Orthorhombic MoW3N4 from first principles

MoW3N4 was derived from TaW3N4 (Amm2; itself made from WN by substitution) by replacing Ta by Mo.

The geometry is from PBEsol (our DFT code, 420 eV cutoff) under symmetry constraints. Single-point runs followed with the hybrid HSE06 (our DFT code). Values from the machine-learned potential PET-OMAD-S and r2SCAN (our DFT code) follow a separate relaxation.

Computing times, on virtual CPUs of a shared AMD EPYC server
Method | k-points | One run
PBEsol (our DFT code) | 14×8×8 | 78 s on 1 CPU
r2SCAN (our DFT code) | 14×8×8 | 2 min on 1 CPU
mBEEF (VASP) | 14×8×8 | not given
HSE06 (our DFT code) | 11×7×7 | 84 s on 6 CPUs
HSE03+SOC (our DFT code) | 11×7×7 | 5.9 min on 16 CPUs
PET-OMAD-S | n/a | under 1 s on 1 CPU
PBEsol+DMFT (w2dynamics) | 14×8×8 | not given
One run is the wall time to compute the 8-atom cell from scratch, at fixed geometry with those k-points, plus any analysis of its bands, orbitals and charges, which differs between methods. DMFT's k-points and times are for primitive cells, which can have fewer atoms, and one run covers its bands and all the iterations of its loop.

HSE06 tends to make a metal's bands too wide and its moments too large, so a GGA is often nearer to measurement. The density of states is a broadened average over interpolated bands, and can be 20% or more from the value at the Fermi level itself.

data_MoW3N4
_symmetry_space_group_name_H-M 'Amm2'
_symmetry_Int_Tables_number 38
_cell_length_a 2.844
_cell_length_b 5.728
_cell_length_c 9.851
_cell_angle_alpha 90
_cell_angle_beta 90
_cell_angle_gamma 90
loop_
_atom_site_label
_atom_site_fract_x
_atom_site_fract_y
_atom_site_fract_z
N1 0.5 0.2407 0.3346
N2 0 0.2458 0.0821
Mo1 0 0 0.7514
W1 0.5 0 0.9963
W2 0 0 0.2514
W3 0.5 0 0.5008

Formation energy (eV/atom): PBEsol gives −0.348, PET-OMAD-S gives −0.364, r2SCAN gives −0.235
Volume per atom (Å³): PBEsol gives 10.03, PET-OMAD-S gives 10.05, r2SCAN gives 10.17
Bulk modulus (GPa): PBEsol gives 395, PET-OMAD-S gives 350
Density of states at E_F (states/eV per atom): PBEsol gives 0.50, HSE06 gives 0.43, r2SCAN gives 0.50
Shear modulus (GPa): PBEsol gives 176, PET-OMAD-S gives 114
Debye temperature from elasticity (K): PBEsol gives 537, PET-OMAD-S gives 435
Highest phonon at Γ (cm⁻¹): PBEsol gives 586, PET-OMAD-S gives 533

It has no band gap in PBEsol, and the states at the Fermi level are mainly W d and Mo d. It has none in HSE06 or HSE03+SOC either. Dynamical mean-field theory (PBEsol+DMFT in w2dynamics; U = 3.7 eV and J = 0.53 eV on Mo d; a static U of 6 eV on N p) describes the paramagnet at 600 K. Such results depend on U and J, and some true Mott insulators stay metals. The paramagnet is a Fermi liquid. It has a mass enhancement of 1.0 and no large unscreened d moment.

At 0 K, PBEsol finds an imaginary vibration in a supercell of 160 atoms, which may only come from too few k-points.